NbPtSi2 (P4/nmm)

NbPtSi2 was built from NbNiSi2 (P4/nmm) by replacing Ni by Pt.

How was it computed?
The DFT code relaxed the cell in r2SCAN, with the DFT code's soft PAW datasets, plane waves to 500 eV, Gaussian smearing of 0.1 eV. A copy was also relaxed with the hybrid HSE06, PBEsol and the machine-learned potential PET-OMat-S.

Computing times, on virtual CPUs of a shared AMD EPYC server
Method | k-points | One run
r2SCAN | 12×12×5 | 77 s on 1 CPU
PBEsol | 12×12×5 | 39 s on 1 CPU
r2SCAN (second run) | 12×12×5 | 52 s on 1 CPU
HSE06 | 10×10×4 | 1.9 min on 6 CPUs
HSE12s | 10×10×4 | 76 s on 6 CPUs
PET-OMat-S | n/a | under 1 s on 1 CPU
PBEsol+DMFT (w2dynamics) | 10×10×4 | not given
One run is the wall time to compute the 8-atom cell from scratch, at fixed geometry with those k-points, plus any analysis of its bands, orbitals and charges, which differs between methods. DMFT's k-points and times are for primitive cells, which can have fewer atoms, and one run covers its bands and all the iterations of its loop.

HSE06 tends to make a metal's bands too wide and its moments too large, so a GGA is often nearer to measurement. The density of states is a broadened average over interpolated bands, and can be 20% or more from the value at the Fermi level itself.

Where are the atoms?
The crystal is tetragonal (P4/nmm). Its primitive cell in extended XYZ format, in Å:
8
Lattice="3.7065 0 0 0 3.7065 0 0 0 8.9109" pbc="T T T"
Si 0 0 4.455
Si 1.853 1.853 4.455
Si 1.853 0 7.237
Si 0 1.853 1.674
Pt 0 0 0
Pt 1.853 1.853 0
Nb 1.853 0 2.512
Nb 0 1.853 6.399

What does the calculation predict?
Property | r2SCAN | HSE06 | PBEsol | PET-OMat-S
Formation energy (eV/atom) | −0.528 | −0.612 | −0.594 | −0.493
Volume per atom (Å³) | 15.30 | 15.10 | 15.04 | 15.56
Bulk modulus (GPa) | n/a | 190 | 186 | n/a
Density of states at E_F (states/eV per atom) | 0.48 | 0.40 | 0.50 | n/a
Shear modulus (GPa) | n/a | 111 | 106 | n/a
Debye temperature from elasticity (K) | n/a | 459 | 447 | n/a
Highest phonon at Γ (cm⁻¹) | 359 | 367 | 360 | 319

It has no band gap in r2SCAN. It has none in HSE06 or HSE12s either. Dynamical mean-field theory (PBEsol+DMFT in w2dynamics; U = 3 eV and J = 0.48 eV on Nb d) describes the paramagnet at 600 K. Such results depend on U and J. The paramagnet is a Fermi liquid. It has a mass enhancement of 1.1 and no large unscreened d moment.

What is known of its stability?
At 0 K, r2SCAN finds no imaginary vibration at the zone centre, though PET-OMat-S finds it unstable, with imaginary vibration at the zone centre (down to 30i cm⁻¹).